Relaxed structures: BaAg2VS4

In BaAg2VS4, every V atom was replaced by Nb or Mo. Each began in the structure of BaAg2VS4, and the atoms and the lattice relaxed within its symmetry.

BaAg2VS4 (I222), spin-polarized, relaxed in BEEF-vdW (VASP):
{"group": "I222", "cell": {"a": 6.699, "b": 7.254, "c": 8.124}, "sites": [["Ag", "4i", 0, 0, 0.3071], ["Ba", "2b", 0, 0.5, 0.5], ["S", "8k", 0.1856, 0.3168, 0.8404], ["V", "2d", 0, 0.5, 0]]}

BaAg2VS4 (I222), spin-polarized, relaxed in BLYP (SIESTA):
{"group": "I222", "cell": {"a": 6.786, "b": 7.473, "c": 8.336}, "sites": [["Ag", "4i", 0, 0, 0.3138], ["Ba", "2b", 0, 0.5, 0.5], ["S", "8k", 0.1853, 0.3215, 0.8404], ["V", "2d", 0, 0.5, 0]]}

BaAg2NbS4 (I222), relaxed in PBEsol (our DFT code) (doubtful: two programs disagree under PBEsol):
{"group": "I222", "cell": {"a": 6.5, "b": 7.148, "c": 8.045}, "sites": [["Ag", "4i", 0, 0, 0.321], ["Ba", "2b", 0, 0.5, 0.5], ["Nb", "2d", 0, 0.5, 0], ["S", "8k", 0.194, 0.3048, 0.8301]]}

BaAg2NbS4 (I222), relaxed in HSE06 (our DFT code):
{"group": "I222", "cell": {"a": 6.853, "b": 7.154, "c": 8.205}, "sites": [["Ag", "4i", 0, 0, 0.3089], ["Ba", "2b", 0, 0.5, 0.5], ["Nb", "2d", 0, 0.5, 0], ["S", "8k", 0.194, 0.3148, 0.8351]]}

BaAg2MoS4 (I222), spin-polarized, not the ground state, relaxed in PBEsol (our DFT code):
{"group": "I222", "cell": {"a": 6.548, "b": 7.057, "c": 7.96}, "sites": [["Ag", "4i", 0, 0, 0.3145], ["Ba", "2b", 0, 0.5, 0.5], ["Mo", "2d", 0, 0.5, 0], ["S", "8k", 0.1928, 0.3064, 0.8342]]}

BaAg2MoS4 (I222), spin-polarized, not the ground state, relaxed in BEEF-vdW (VASP):
{"group": "I222", "cell": {"a": 6.771, "b": 7.361, "c": 8.176}, "sites": [["Ag", "4i", 0, 0, 0.3117], ["Ba", "2b", 0, 0.5, 0.5], ["Mo", "2d", 0, 0.5, 0], ["S", "8k", 0.193, 0.3146, 0.8371]]}

BaAg2MoS4 (I222), spin-polarized, not the ground state, relaxed in HSE06 (our DFT code):
{"group": "I222", "cell": {"a": 6.677, "b": 7.252, "c": 8.178}, "sites": [["Ag", "4i", 0, 0, 0.3117], ["Ba", "2b", 0, 0.5, 0.5], ["Mo", "2d", 0, 0.5, 0], ["S", "8k", 0.1938, 0.3135, 0.8373]]}

BaAg2MoS4 (I222), spin-polarized, not the ground state, relaxed in BLYP (SIESTA):
{"group": "I222", "cell": {"a": 6.905, "b": 7.52, "c": 8.403}, "sites": [["Ag", "4i", 0, 0, 0.3153], ["Ba", "2b", 0, 0.5, 0.5], ["Mo", "2d", 0, 0.5, 0], ["S", "8k", 0.192, 0.3193, 0.8375]]}
